Relaxed structures: Ca4PtBiO

In Ca4PtBiO, one O atom in 5 was replaced by N, S or Cl. All runs used one cell of 35 atoms, in which the atoms and the lattice relaxed.

Ca4PtBiO (I4mm), relaxed in r2SCAN+D3(BJ):
{"group": "I4mm", "cell": {"a": 4.6, "c": 15.893}, "sites": [["Bi", "2a", 0, 0, 0.8009], ["Ca", "2a", 0, 0, 0.3499], ["Ca", "2a", 0, 0, 0.9999], ["Ca", "4b", 0, 0.5, 0.1553], ["O", "2a", 0, 0, 0.1461], ["Pt", "2a", 0, 0, 0.5284]]}

Ca4PtBiO (I4mm), relaxed in HSE06:
{"group": "I4mm", "cell": {"a": 4.64, "c": 16.14}, "sites": [["Bi", "2a", 0, 0, 0.8007], ["Ca", "2a", 0, 0, 0.0005], ["Ca", "2a", 0, 0, 0.3508], ["Ca", "4b", 0, 0.5, 0.1552], ["O", "2a", 0, 0, 0.1444], ["Pt", "2a", 0, 0, 0.5288]]}

Ca4PtBiO (I4mm), relaxed in HSE03:
{"group": "I4mm", "cell": {"a": 4.639, "c": 16.182}, "sites": [["Bi", "2a", 0, 0, 0.8008], ["Ca", "2a", 0, 0, 0.0006], ["Ca", "2a", 0, 0, 0.3512], ["Ca", "4b", 0, 0.5, 0.1552], ["O", "2a", 0, 0, 0.1438], ["Pt", "2a", 0, 0, 0.529]]}

N substituting for O in Ca4PtBiO (I4mm), 1 in 5, relaxed in r2SCAN:
{"group": "I4", "cell": {"a": 10.395, "c": 15.965}, "sites": [["Bi", "2a", 0, 0, 0.5962], ["Bi", "8c", 0.1016, 0.3045, 0.0986], ["Ca", "2a", 0, 0, 0.0777], ["Ca", "2a", 0, 0, 0.3932], ["Ca", "4b", 0, 0.5, 0.2452], ["Ca", "8c", 0.097, 0.2969, 0.9002], ["Ca", "8c", 0.1002, 0.8018, 0.744], ["Ca", "8c", 0.1004, 0.2996, 0.5486], ["Ca", "8c", 0.1008, 0.7987, 0.2435], ["N", "2a", 0, 0, 0.2424], ["O", "8c", 0.097, 0.2984, 0.7562], ["Pt", "2a", 0, 0, 0.8735], ["Pt", "8c", 0.1022, 0.3024, 0.371]]}

N substituting for O in Ca4PtBiO (I4mm), 1 in 5, relaxed in PBEsol:
{"group": "I4", "cell": {"a": 10.305, "c": 15.832}, "sites": [["Bi", "2a", 0, 0, 0.5961], ["Bi", "8c", 0.1016, 0.3045, 0.0987], ["Ca", "2a", 0, 0, 0.0759], ["Ca", "2a", 0, 0, 0.3932], ["Ca", "4b", 0, 0.5, 0.2455], ["Ca", "8c", 0.0972, 0.2968, 0.9004], ["Ca", "8c", 0.1002, 0.8018, 0.7442], ["Ca", "8c", 0.1005, 0.2997, 0.5487], ["Ca", "8c", 0.1007, 0.7987, 0.2434], ["N", "2a", 0, 0, 0.2423], ["O", "8c", 0.097, 0.2985, 0.7564], ["Pt", "2a", 0, 0, 0.8737], ["Pt", "8c", 0.1021, 0.3021, 0.3706]]}

N substituting for O in Ca4PtBiO (I4mm), 1 in 5, relaxed in r2SCAN+D3(BJ):
{"group": "I4", "cell": {"a": 10.329, "c": 15.812}, "sites": [["Bi", "2a", 0, 0, 0.5962], ["Bi", "8c", 0.1015, 0.3042, 0.0984], ["Ca", "2a", 0, 0, 0.0756], ["Ca", "2a", 0, 0, 0.3939], ["Ca", "4b", 0, 0.5, 0.2448], ["Ca", "8c", 0.0971, 0.2972, 0.9004], ["Ca", "8c", 0.1003, 0.8017, 0.7438], ["Ca", "8c", 0.1005, 0.2997, 0.5502], ["Ca", "8c", 0.1006, 0.7989, 0.2433], ["N", "2a", 0, 0, 0.2424], ["O", "8c", 0.0971, 0.2985, 0.7546], ["Pt", "2a", 0, 0, 0.8744], ["Pt", "8c", 0.1021, 0.3026, 0.3716]]}

N substituting for O in Ca4PtBiO (I4mm), 1 in 5, relaxed in HSE06:
{"group": "I4", "cell": {"a": 10.422, "c": 16.053}, "sites": [["Bi", "2a", 0, 0, 0.5961], ["Bi", "8c", 0.1017, 0.3046, 0.0985], ["Ca", "2a", 0, 0, 0.0795], ["Ca", "2a", 0, 0, 0.3926], ["Ca", "4b", 0, 0.5, 0.2449], ["Ca", "8c", 0.0974, 0.2977, 0.8998], ["Ca", "8c", 0.1, 0.8017, 0.7439], ["Ca", "8c", 0.1004, 0.2995, 0.5492], ["Ca", "8c", 0.1008, 0.7989, 0.2431], ["N", "2a", 0, 0, 0.2418], ["O", "8c", 0.0971, 0.2984, 0.7565], ["Pt", "2a", 0, 0, 0.8736], ["Pt", "8c", 0.1019, 0.3023, 0.3711]]}

N substituting for O in Ca4PtBiO (I4mm), 1 in 5, relaxed in HSE03:
{"group": "I4", "cell": {"a": 10.425, "c": 16.071}, "sites": [["Bi", "2a", 0, 0, 0.5961], ["Bi", "8c", 0.1017, 0.3047, 0.0985], ["Ca", "2a", 0, 0, 0.0794], ["Ca", "2a", 0, 0, 0.3925], ["Ca", "4b", 0, 0.5, 0.245], ["Ca", "8c", 0.0974, 0.2974, 0.8999], ["Ca", "8c", 0.1, 0.8018, 0.744], ["Ca", "8c", 0.1004, 0.2995, 0.5489], ["Ca", "8c", 0.1008, 0.7989, 0.2431], ["N", "2a", 0, 0, 0.2418], ["O", "8c", 0.0971, 0.2984, 0.7567], ["Pt", "2a", 0, 0, 0.8735], ["Pt", "8c", 0.1019, 0.3021, 0.3709]]}

S substituting for O in Ca4PtBiO (I4mm), 1 in 5, relaxed in r2SCAN:
{"group": "I4", "cell": {"a": 10.561, "c": 16.007}, "sites": [["Bi", "2a", 0, 0, 0.5996], ["Bi", "8c", 0.102, 0.3056, 0.1007], ["Ca", "2a", 0, 0, 0.0544], ["Ca", "2a", 0, 0, 0.403], ["Ca", "4b", 0, 0.5, 0.2481], ["Ca", "8c", 0.0924, 0.2939, 0.9025], ["Ca", "8c", 0.0986, 0.8025, 0.7452], ["Ca", "8c", 0.0991, 0.2998, 0.5454], ["Ca", "8c", 0.1106, 0.7812, 0.2449], ["O", "8c", 0.0923, 0.296, 0.7584], ["Pt", "2a", 0, 0, 0.8729], ["Pt", "8c", 0.1012, 0.2988, 0.3691], ["S", "2a", 0, 0, 0.2299]]}

S substituting for O in Ca4PtBiO (I4mm), 1 in 5, relaxed in PBEsol:
{"group": "I4", "cell": {"a": 10.462, "c": 15.889}, "sites": [["Bi", "2a", 0, 0, 0.5992], ["Bi", "8c", 0.1018, 0.3053, 0.1009], ["Ca", "2a", 0, 0, 0.0535], ["Ca", "2a", 0, 0, 0.4022], ["Ca", "4b", 0, 0.5, 0.2484], ["Ca", "8c", 0.0926, 0.2939, 0.9029], ["Ca", "8c", 0.0988, 0.8026, 0.7454], ["Ca", "8c", 0.0994, 0.2996, 0.5455], ["Ca", "8c", 0.1103, 0.7813, 0.245], ["O", "8c", 0.092, 0.2962, 0.7591], ["Pt", "2a", 0, 0, 0.8722], ["Pt", "8c", 0.1009, 0.2977, 0.3686], ["S", "2a", 0, 0, 0.2281]]}

S substituting for O in Ca4PtBiO (I4mm), 1 in 5, relaxed in r2SCAN+D3(BJ):
{"group": "I4", "cell": {"a": 10.489, "c": 15.876}, "sites": [["Bi", "2a", 0, 0, 0.7995], ["Bi", "8c", 0.1019, 0.305, 0.3005], ["Ca", "2a", 0, 0, 0.2538], ["Ca", "2a", 0, 0, 0.6034], ["Ca", "4b", 0, 0.5, 0.4472], ["Ca", "8c", 0.0917, 0.295, 0.1027], ["Ca", "8c", 0.0992, 0.8027, 0.9449], ["Ca", "8c", 0.0994, 0.2996, 0.7469], ["Ca", "8c", 0.1103, 0.7813, 0.4451], ["O", "8c", 0.0918, 0.2962, 0.9571], ["Pt", "2a", 0, 0, 0.0728], ["Pt", "8c", 0.1009, 0.299, 0.5698], ["S", "2a", 0, 0, 0.4295]]}

S substituting for O in Ca4PtBiO (I4mm), 1 in 5, relaxed in HSE06:
{"group": "I4", "cell": {"a": 10.589, "c": 16.092}, "sites": [["Bi", "2a", 0, 0, 0.5998], ["Bi", "8c", 0.1021, 0.3058, 0.1007], ["Ca", "2a", 0, 0, 0.0551], ["Ca", "2a", 0, 0, 0.4028], ["Ca", "4b", 0, 0.5, 0.2478], ["Ca", "8c", 0.0934, 0.295, 0.9023], ["Ca", "8c", 0.0978, 0.8022, 0.7454], ["Ca", "8c", 0.0989, 0.2996, 0.546], ["Ca", "8c", 0.111, 0.7813, 0.2442], ["O", "8c", 0.0929, 0.296, 0.7587], ["Pt", "2a", 0, 0, 0.873], ["Pt", "8c", 0.1003, 0.2984, 0.3691], ["S", "2a", 0, 0, 0.2296]]}

S substituting for O in Ca4PtBiO (I4mm), 1 in 5, relaxed in HSE03:
{"group": "I4", "cell": {"a": 10.591, "c": 16.114}, "sites": [["Bi", "2a", 0, 0, 0.5997], ["Bi", "8c", 0.1021, 0.3059, 0.1007], ["Ca", "2a", 0, 0, 0.0551], ["Ca", "2a", 0, 0, 0.4027], ["Ca", "4b", 0, 0.5, 0.248], ["Ca", "8c", 0.0934, 0.2946, 0.9023], ["Ca", "8c", 0.0977, 0.8022, 0.7455], ["Ca", "8c", 0.099, 0.2996, 0.5457], ["Ca", "8c", 0.111, 0.7813, 0.2442], ["O", "8c", 0.0929, 0.296, 0.7591], ["Pt", "2a", 0, 0, 0.873], ["Pt", "8c", 0.1004, 0.2983, 0.3689], ["S", "2a", 0, 0, 0.2296]]}

Cl substituting for O in Ca4PtBiO (I4mm), 1 in 5, relaxed in r2SCAN:
{"group": "I4", "cell": {"a": 10.537, "c": 16.079}, "sites": [["Bi", "2a", 0, 0, 0.6018], ["Bi", "8c", 0.1012, 0.3037, 0.1017], ["Ca", "2a", 0, 0, 0.0441], ["Ca", "2a", 0, 0, 0.407], ["Ca", "4b", 0, 0.5, 0.2499], ["Ca", "8c", 0.096, 0.2946, 0.9032], ["Ca", "8c", 0.0982, 0.8016, 0.7466], ["Ca", "8c", 0.0986, 0.3001, 0.5445], ["Ca", "8c", 0.1112, 0.7802, 0.2461], ["Cl", "2a", 0, 0, 0.2195], ["O", "8c", 0.0932, 0.2968, 0.7596], ["Pt", "2a", 0, 0, 0.8711], ["Pt", "8c", 0.0971, 0.2902, 0.3679]]}

Cl substituting for O in Ca4PtBiO (I4mm), 1 in 5, relaxed in PBEsol:
{"group": "I4", "cell": {"a": 10.43, "c": 15.996}, "sites": [["Bi", "2a", 0, 0, 0.6018], ["Bi", "8c", 0.1011, 0.3037, 0.1016], ["Ca", "2a", 0, 0, 0.0433], ["Ca", "2a", 0, 0, 0.4069], ["Ca", "4b", 0, 0.5, 0.25], ["Ca", "8c", 0.0965, 0.2952, 0.9035], ["Ca", "8c", 0.0985, 0.8016, 0.7469], ["Ca", "8c", 0.099, 0.2998, 0.5446], ["Ca", "8c", 0.1106, 0.7808, 0.2462], ["Cl", "2a", 0, 0, 0.2166], ["O", "8c", 0.0931, 0.297, 0.7605], ["Pt", "2a", 0, 0, 0.8701], ["Pt", "8c", 0.0969, 0.2892, 0.3674]]}

Cl substituting for O in Ca4PtBiO (I4mm), 1 in 5, relaxed in r2SCAN+D3(BJ):
{"group": "I4", "cell": {"a": 10.466, "c": 15.949}, "sites": [["Bi", "2a", 0, 0, 0.6017], ["Bi", "8c", 0.1011, 0.3031, 0.1015], ["Ca", "2a", 0, 0, 0.0439], ["Ca", "2a", 0, 0, 0.4073], ["Ca", "4b", 0, 0.5, 0.2488], ["Ca", "8c", 0.0949, 0.2959, 0.9033], ["Ca", "8c", 0.0989, 0.2999, 0.5459], ["Ca", "8c", 0.0989, 0.8018, 0.7463], ["Ca", "8c", 0.1108, 0.7805, 0.2464], ["Cl", "2a", 0, 0, 0.2194], ["O", "8c", 0.0929, 0.297, 0.7582], ["Pt", "2a", 0, 0, 0.8708], ["Pt", "8c", 0.0972, 0.2909, 0.3686]]}

Cl substituting for O in Ca4PtBiO (I4mm), 1 in 5, relaxed in HSE06:
{"group": "I4", "cell": {"a": 10.562, "c": 16.194}, "sites": [["Bi", "2a", 0, 0, 0.6026], ["Bi", "8c", 0.1015, 0.3042, 0.1017], ["Ca", "2a", 0, 0, 0.0438], ["Ca", "2a", 0, 0, 0.4078], ["Ca", "4b", 0, 0.5, 0.2498], ["Ca", "8c", 0.0971, 0.2958, 0.903], ["Ca", "8c", 0.0974, 0.8013, 0.747], ["Ca", "8c", 0.0986, 0.3001, 0.5448], ["Ca", "8c", 0.1115, 0.7803, 0.2454], ["Cl", "2a", 0, 0, 0.217], ["O", "8c", 0.0938, 0.297, 0.7603], ["Pt", "2a", 0, 0, 0.8709], ["Pt", "8c", 0.0963, 0.2893, 0.3677]]}

Cl substituting for O in Ca4PtBiO (I4mm), 1 in 5, relaxed in HSE03:
{"group": "I4", "cell": {"a": 10.562, "c": 16.228}, "sites": [["Bi", "2a", 0, 0, 0.6024], ["Bi", "8c", 0.1015, 0.3044, 0.1016], ["Ca", "2a", 0, 0, 0.0439], ["Ca", "2a", 0, 0, 0.4077], ["Ca", "4b", 0, 0.5, 0.25], ["Ca", "8c", 0.0973, 0.2955, 0.903], ["Ca", "8c", 0.0974, 0.8013, 0.7471], ["Ca", "8c", 0.0987, 0.3001, 0.5446], ["Ca", "8c", 0.1115, 0.7802, 0.2454], ["Cl", "2a", 0, 0, 0.2169], ["O", "8c", 0.0937, 0.297, 0.7608], ["Pt", "2a", 0, 0, 0.8709], ["Pt", "8c", 0.0964, 0.2891, 0.3675]]}
